Computed properties of Nb4V4Ru4Al3Ga (P-43m)

This crystal was derived from NbMnRuGa (F-43m) by replacing 75% of the Ga by Al in an ordered pattern, then replacing Mn by V.

How was it computed?
Structure relaxed by r2SCAN in the program VASP. Relaxed separately: PBEsol (GPAW) and the machine-learned potential PET-OMat-S.

Computing times, on virtual CPUs of a shared Intel Xeon server
Method | k-points | One run
r2SCAN (VASP) | 5×5×5 | not given
r2SCAN (GPAW) | 5×5×5 | 9.4 min on 8 CPUs
PBEsol (GPAW) | 5×5×5 | 83 s on 8 CPUs
MS-PBEl (VASP) | 5×5×5 | not given
revTPSS (VASP) | 5×5×5 | not given
HSE06 (VASP) | 3×3×3 | not given
PET-OMat-S | n/a | under 1 s on 1 CPU
PBEsol+DMFT (w2dynamics) | 6×6×6 | not given
One run is the wall time to compute the 16-atom cell from scratch, at fixed geometry with those k-points, plus any analysis of its bands, orbitals and charges, which differs between methods. DMFT's k-points and times are for primitive cells, which can have fewer atoms, and one run covers its bands and all the iterations of its loop.

r2SCAN tends to overstate a metal's moments. Bulk Nb4V4Ru4Al3Ga was computed with parallel spins. At its relaxed geometry under PBEsol, the lower of two antiparallel starts ends about 95 meV per magnetic atom higher, and no other order was tried.

Where are the atoms?
The crystal is cubic (P-43m). Its primitive cell in POSCAR format:
Nb4V4Ru4Al3Ga
1.0
-4.3997 -4.3997 0
4.3997 -4.3997 0
0 0 6.2222
V Al Ga Nb Ru
4 3 1 4 4
Direct
0.7504 0.7504 0.7496
0.7504 0.2496 0.2504
0.2496 0.7504 0.2504
0.2496 0.2496 0.7496
0.5 0.5 0.5
0.5 0 0
0 0.5 0
0 0 0.5
0 0 0
0 0.5 0.5
0.5 0 0.5
0.5 0.5 0
0.2509 0.2509 0.2491
0.2509 0.7491 0.7509
0.7491 0.2509 0.7509
0.7491 0.7491 0.2491

What does the calculation predict?
Property | Method and value
Formation energy (eV/atom) | r2SCAN gives −0.520, PBEsol gives −0.320, PET-OMat-S gives −0.334
Spin moment per atom (μB) | r2SCAN gives 0.75, PBEsol gives 0.70
Volume per atom (Å³) | r2SCAN gives 15.06, PBEsol gives 14.74, PET-OMat-S gives 15.30
Bulk modulus (GPa) | PET-OMat-S gives 181

It has no band gap in r2SCAN, and the states at the Fermi level are mainly V d and Nb d. Dynamical mean-field theory (PBEsol+DMFT in w2dynamics; U = 3 eV and J = 0.48 eV on Nb d; U = 4.7 eV and J = 0.62 eV on Ru d; U = 4.9 eV and J = 0.64 eV on V d) describes the paramagnet at 600 K. Such results depend on U and J. The paramagnet is a bad metal, in which d electrons of V scatter too strongly to form quasiparticles, so it has no mass enhancement. It has unscreened d moments of up to 2.4 μB.

What is known of its stability?
At 0 K, PET-OMat-S finds no imaginary vibration at the zone centre.